Crystal record: SrGe4Se5 (Immm)

This crystal was derived from SrSn4Se5 (Immm) by replacing Sn by Ge.

Our DFT code relaxed the cell in HSE06, with our DFT code's soft PAW datasets, plane waves to 420 eV, Gaussian smearing of 0.02 eV. That geometry also served for OFR2 (VASP). A copy was also relaxed with r2SCAN (our DFT code) and the machine-learned potential PET-MAD-S 1.6.

Computing times, on virtual CPUs of a shared AMD EPYC server
Method | k-points | One run
HSE06 (our DFT code) | 6×6×6 | 78 s on 8 CPUs
r2SCAN (our DFT code) | 6×6×6 | 96 s on 1 CPU
OFR2 (VASP) | 6×6×6 | not given
PET-MAD-S 1.6 | n/a | under 1 s on 1 CPU
One run is the wall time to compute the 10-atom cell from scratch, at fixed geometry with those k-points, plus any analysis of its bands, orbitals and charges, which differs between methods.

A machine-learned potential finds that this structure, once disturbed, distorts and gains at least 28 meV per atom. OFR2 is an orbital-free form of r2SCAN, made for metals, which takes the density's Laplacian in place of the kinetic energy density. OFR2 typically makes a semiconductor's gap 1.0 eV too narrow.

Property | HSE06 | r2SCAN | PET-MAD-S 1.6 | OFR2
Band gap (eV) | 0.96 | 0.70 | n/a | 0.62
Formation energy (eV/atom) | −0.519 | −0.528 | −0.552 | n/a
Volume per atom (Å³) | 24.14 | 24.22 | 24.41 | n/a
Harmonic-mean electron mass (m_e) | n/a | 0.135 | n/a | 0.137
Harmonic-mean hole mass (m_e) | n/a | 0.12 | n/a | 0.13
Highest TO phonon at Γ (cm⁻¹) | n/a | n/a | 229 | n/a

In HSE06 the gap is indirect.

At 0 K, PBEsol in our DFT code finds it unstable, with imaginary vibration at the zone centre (down to 86i cm⁻¹).

data_SrGe4Se5
_symmetry_space_group_name_H-M 'Immm'
_symmetry_Int_Tables_number 71
_cell_length_a 4.06
_cell_length_b 5.782
_cell_length_c 20.569
_cell_angle_alpha 90
_cell_angle_beta 90
_cell_angle_gamma 90
loop_
_atom_site_label
_atom_site_fract_x
_atom_site_fract_y
_atom_site_fract_z
Se1 0 0.5 0
Se2 0.5 0 0.1116
Se3 0 0.5 0.1972
Sr1 0 0 0
Ge1 0 0 0.2022
Ge2 0 0 0.3955

Sr has 6 Se at 2.89 to 3.06 Å; Ge has 6 Se at 2.76 to 2.96 Å.